Tetragonal NaLiAs2N4 from first principles

NaLiAs2N4 was built from NaLiP2N4 (I-4; itself made from NaPN2 by substitution) by replacing P by As.

How was it computed?
Structure relaxed by PBEsol in a DFT program. Also run on that structure: the hybrid PBE0 and r2SCAN. Relaxed separately: the machine-learned potential SevenNet-l3i5.

Where are the atoms?
data_NaLiAs2N4
_symmetry_space_group_name_H-M 'I-4'
_symmetry_Int_Tables_number 82
_cell_length_a 5.059
_cell_length_b 5.059
_cell_length_c 7.391
_cell_angle_alpha 90
_cell_angle_beta 90
_cell_angle_gamma 90
loop_
_atom_site_label
_atom_site_fract_x
_atom_site_fract_y
_atom_site_fract_z
Li1 0 0 0.5
N1 0.2411 0.3239 0.382
Na1 0.5 0 0.25
As1 0 0 0
As2 0 0.5 0.25

Na has 4 N at 2.31 Å; Li has 4 N at 2.22 Å; As has 4 N at 1.80 to 1.81 Å.

What is known of its stability?
At 0 K, PBEsol finds no imaginary vibration at the zone centre.

What does the calculation predict?
Property | Method and value
Band gap (eV) | PBEsol gives 3.09, PBE0 gives 5.32, r2SCAN gives 3.64
Formation energy (eV/atom) | PBEsol gives −0.107, SevenNet-l3i5 gives −0.075
Volume per atom (Å³) | PBEsol gives 11.82, SevenNet-l3i5 gives 12.19
Mean static permittivity | PBEsol gives 10.9
Bulk modulus (GPa) | PBEsol gives 96, SevenNet-l3i5 gives 92
Harmonic-mean electron mass (m_e) | PBEsol gives 0.381, r2SCAN gives 0.391

In PBEsol the gap is indirect; the valence edge is mainly N p; the conduction edge is mainly N s and N p.

Computing times, on virtual CPUs of a shared Intel Xeon (Granite Rapids) server
Method | k-points | One run
PBEsol | 8×8×8 | 56 s on 1 CPU
r2SCAN | 8×8×8 | 45 s on 1 CPU
PBE0 | 4×4×4 | 2.6 min on 1 CPU
SevenNet-l3i5 | n/a | under 1 s on 1 CPU
One run is the wall time to compute the 8-atom cell from scratch, at fixed geometry with those k-points, plus any analysis of its bands, orbitals and charges, which differs between methods.